Relaxed structures: ZrTiSn2Se2

Hydrostatic pressure was applied to ZrTiSn2Se2. The atoms and the lattice relaxed at each pressure.

ZrTiSn2Se2 (P4mm), relaxed in N12 (VASP):
{"group": "P4mm", "cell": {"a": 3.878, "c": 8.131}, "sites": [["Se", "1a", 0, 0, 0.3728], ["Se", "1b", 0.5, 0.5, 0.1361], ["Sn", "2c", 0, 0.5, 0.74], ["Ti", "1b", 0.5, 0.5, 0.4674], ["Zr", "1a", 0, 0, 0.0312]]}

ZrTiSn2Se2 (P4mm), at 1 GPa, relaxed in r2SCAN (VASP):
{"group": "P4mm", "cell": {"a": 3.921, "c": 8.21}, "sites": [["Se", "1a", 0, 0, 0.372], ["Se", "1b", 0.5, 0.5, 0.1353], ["Sn", "2c", 0, 0.5, 0.7406], ["Ti", "1b", 0.5, 0.5, 0.4681], ["Zr", "1a", 0, 0, 0.0307]]}

ZrTiSn2Se2 (P4mm), at 1 GPa, relaxed in PBEsol (VASP):
{"group": "P4mm", "cell": {"a": 3.879, "c": 8.128}, "sites": [["Se", "1a", 0, 0, 0.3722], ["Se", "1b", 0.5, 0.5, 0.1364], ["Sn", "2c", 0, 0.5, 0.7403], ["Ti", "1b", 0.5, 0.5, 0.4674], ["Zr", "1a", 0, 0, 0.0309]]}

ZrTiSn2Se2 (P4mm), at 1 GPa, relaxed in N12 (VASP):
{"group": "P4mm", "cell": {"a": 3.865, "c": 8.105}, "sites": [["Se", "1a", 0, 0, 0.3729], ["Se", "1b", 0.5, 0.5, 0.1362], ["Sn", "2c", 0, 0.5, 0.7399], ["Ti", "1b", 0.5, 0.5, 0.4673], ["Zr", "1a", 0, 0, 0.0312]]}

ZrTiSn2Se2 (P4mm), at 2 GPa, relaxed in r2SCAN (VASP):
{"group": "P4mm", "cell": {"a": 3.908, "c": 8.185}, "sites": [["Se", "1a", 0, 0, 0.3723], ["Se", "1b", 0.5, 0.5, 0.1353], ["Sn", "2c", 0, 0.5, 0.7405], ["Ti", "1b", 0.5, 0.5, 0.468], ["Zr", "1a", 0, 0, 0.0308]]}

ZrTiSn2Se2 (P4mm), at 2 GPa, relaxed in PBEsol (VASP):
{"group": "P4mm", "cell": {"a": 3.867, "c": 8.103}, "sites": [["Se", "1a", 0, 0, 0.3724], ["Se", "1b", 0.5, 0.5, 0.1364], ["Sn", "2c", 0, 0.5, 0.7402], ["Ti", "1b", 0.5, 0.5, 0.4673], ["Zr", "1a", 0, 0, 0.0308]]}

ZrTiSn2Se2 (P4mm), at 2 GPa, relaxed in N12 (VASP):
{"group": "P4mm", "cell": {"a": 3.853, "c": 8.081}, "sites": [["Se", "1a", 0, 0, 0.3731], ["Se", "1b", 0.5, 0.5, 0.1362], ["Sn", "2c", 0, 0.5, 0.7398], ["Ti", "1b", 0.5, 0.5, 0.4672], ["Zr", "1a", 0, 0, 0.0312]]}

ZrTiSn2Se2 (P4mm), at 3 GPa, relaxed in r2SCAN (VASP):
{"group": "P4mm", "cell": {"a": 3.896, "c": 8.161}, "sites": [["Se", "1a", 0, 0, 0.3724], ["Se", "1b", 0.5, 0.5, 0.1353], ["Sn", "2c", 0, 0.5, 0.7405], ["Ti", "1b", 0.5, 0.5, 0.4679], ["Zr", "1a", 0, 0, 0.0308]]}

ZrTiSn2Se2 (P4mm), at 3 GPa, relaxed in PBEsol (VASP):
{"group": "P4mm", "cell": {"a": 3.855, "c": 8.082}, "sites": [["Se", "1a", 0, 0, 0.3725], ["Se", "1b", 0.5, 0.5, 0.1363], ["Sn", "2c", 0, 0.5, 0.7402], ["Ti", "1b", 0.5, 0.5, 0.4673], ["Zr", "1a", 0, 0, 0.0308]]}

ZrTiSn2Se2 (P4mm), at 3 GPa, relaxed in N12 (VASP):
{"group": "P4mm", "cell": {"a": 3.841, "c": 8.057}, "sites": [["Se", "1a", 0, 0, 0.3732], ["Se", "1b", 0.5, 0.5, 0.1362], ["Sn", "2c", 0, 0.5, 0.7398], ["Ti", "1b", 0.5, 0.5, 0.4671], ["Zr", "1a", 0, 0, 0.0313]]}

ZrTiSn2Se2 (P4mm), at 4 GPa, relaxed in r2SCAN (VASP):
{"group": "P4mm", "cell": {"a": 3.884, "c": 8.138}, "sites": [["Se", "1a", 0, 0, 0.3725], ["Se", "1b", 0.5, 0.5, 0.1353], ["Sn", "2c", 0, 0.5, 0.7405], ["Ti", "1b", 0.5, 0.5, 0.4678], ["Zr", "1a", 0, 0, 0.0308]]}

ZrTiSn2Se2 (P4mm), at 4 GPa, relaxed in PBEsol (VASP):
{"group": "P4mm", "cell": {"a": 3.844, "c": 8.058}, "sites": [["Se", "1a", 0, 0, 0.3727], ["Se", "1b", 0.5, 0.5, 0.1363], ["Sn", "2c", 0, 0.5, 0.7401], ["Ti", "1b", 0.5, 0.5, 0.4672], ["Zr", "1a", 0, 0, 0.0308]]}

ZrTiSn2Se2 (P4mm), at 4 GPa, relaxed in N12 (VASP):
{"group": "P4mm", "cell": {"a": 3.83, "c": 8.035}, "sites": [["Se", "1a", 0, 0, 0.3734], ["Se", "1b", 0.5, 0.5, 0.1363], ["Sn", "2c", 0, 0.5, 0.7397], ["Ti", "1b", 0.5, 0.5, 0.467], ["Zr", "1a", 0, 0, 0.0313]]}
